Relaxed structures: PtS2

The amount of Fe in PtS2 was varied, by putting it in place of one Pt atom in cells of 54, 27 and 18 atoms. In each cell the atoms and the lattice relaxed.

PtS2 (P-3m1), relaxed in r2SCAN+rVV10 (our DFT code):
{"group": "P-3m1", "cell": {"a": 3.552, "c": 5.126}, "sites": [["Pt", "1a", 0, 0, 0], ["S", "2d", "1/3", "2/3", 0.2391]]}

PtS2 (P-3m1), relaxed in optB86b-vdW (VASP):
{"group": "P-3m1", "cell": {"a": 3.585, "c": 4.906}, "sites": [["Pt", "1a", 0, 0, 0], ["S", "2d", "1/3", "2/3", 0.249]]}

Fe substituting for Pt in PtS2 (P-3m1), 5.56% Fe, spin-polarized, relaxed in r2SCAN+rVV10 (our DFT code):
{"group": "R-3m", "cell": {"a": 10.659, "c": 29.86}, "sites": [["Fe", "3a", 0, 0, 0], ["Pt", "3b", 0, 0, 0.5], ["Pt", "6c", 0, 0, 0.1667], ["Pt", "6c", 0, 0, 0.3335], ["Pt", "18f", 0, 0.3315, 0], ["Pt", "18g", 0, 0.3334, 0.5], ["S", "18h", 0.1074, 0.2147, 0.9604], ["S", "18h", 0.1101, 0.5551, 0.2925], ["S", "18h", 0.1108, 0.5554, 0.4589], ["S", "18h", 0.111, 0.222, 0.1257], ["S", "18h", 0.111, 0.5555, 0.1257], ["S", "18h", 0.1111, 0.2221, 0.2925]]}

Fe substituting for Pt in PtS2 (P-3m1), 5.56% Fe, spin-polarized, relaxed in rVV10 (our DFT code):
{"group": "R-3m", "cell": {"a": 10.855, "c": 29.821}, "sites": [["Fe", "3a", 0, 0, 0], ["Pt", "3b", 0, 0, 0.5], ["Pt", "6c", 0, 0, 0.1668], ["Pt", "6c", 0, 0, 0.3334], ["Pt", "18f", 0, 0.3313, 0], ["Pt", "18g", 0, 0.3335, 0.5], ["S", "18h", 0.1065, 0.2131, 0.9598], ["S", "18h", 0.1101, 0.5551, 0.2918], ["S", "18h", 0.1107, 0.5553, 0.4582], ["S", "18h", 0.1109, 0.2219, 0.125], ["S", "18h", 0.1111, 0.5555, 0.1249], ["S", "18h", 0.1111, 0.5555, 0.9584]]}

Fe substituting for Pt in PtS2 (P-3m1), 11.1% Fe, spin-polarized, relaxed in r2SCAN+rVV10 (our DFT code):
{"group": "R-3m", "cell": {"a": 10.622, "c": 15.048}, "sites": [["Fe", "3a", 0, 0, 0], ["Pt", "6c", 0, 0, 0.3328], ["Pt", "18f", 0, 0.3315, 0], ["S", "18h", 0.1072, 0.2144, 0.9206], ["S", "18h", 0.1106, 0.5553, 0.2523], ["S", "18h", 0.1107, 0.5553, 0.9183]]}

Fe substituting for Pt in PtS2 (P-3m1), 11.1% Fe, spin-polarized, relaxed in rVV10 (our DFT code):
{"group": "R-3m", "cell": {"a": 10.816, "c": 15.001}, "sites": [["Fe", "3a", 0, 0, 0], ["Pt", "6c", 0, 0, 0.3329], ["Pt", "18f", 0, 0.3313, 0], ["S", "18h", 0.1064, 0.2128, 0.9195], ["S", "18h", 0.1103, 0.5552, 0.2508], ["S", "18h", 0.1109, 0.5554, 0.9167]]}

Fe substituting for Pt in PtS2 (P-3m1), 16.7% Fe, spin-polarized, relaxed in r2SCAN+rVV10 (our DFT code):
{"group": "P-31m", "cell": {"a": 6.117, "c": 10.026}, "sites": [["Fe", "1a", 0, 0, 0], ["Pt", "1b", 0, 0, 0.5], ["Pt", "2c", "1/3", "2/3", 0], ["Pt", "2d", "1/3", "2/3", 0.5], ["S", "6k", 0, 0.3228, 0.1185], ["S", "6k", 0, 0.3336, 0.6233]]}

Fe substituting for Pt in PtS2 (P-3m1), 16.7% Fe, spin-polarized, relaxed in rVV10 (our DFT code):
{"group": "P-31m", "cell": {"a": 6.229, "c": 9.932}, "sites": [["Fe", "1a", 0, 0, 0], ["Pt", "1b", 0, 0, 0.5], ["Pt", "2c", "1/3", "2/3", 0], ["Pt", "2d", "1/3", "2/3", 0.5], ["S", "6k", 0, 0.3208, 0.1208], ["S", "6k", 0, 0.3336, 0.6264]]}

Fe substituting for Pt in PtS2 (P-3m1), 16.7% Fe, spin-polarized, relaxed in optB86b-vdW (VASP):
{"group": "P-31m", "cell": {"a": 6.156, "c": 9.581}, "sites": [["Fe", "1a", 0, 0, 0], ["Pt", "1b", 0, 0, 0.5], ["Pt", "2c", "1/3", "2/3", 0], ["Pt", "2d", "1/3", "2/3", 0.5], ["S", "6k", 0, 0.3195, 0.1228], ["S", "6k", 0, 0.3336, 0.6291]]}
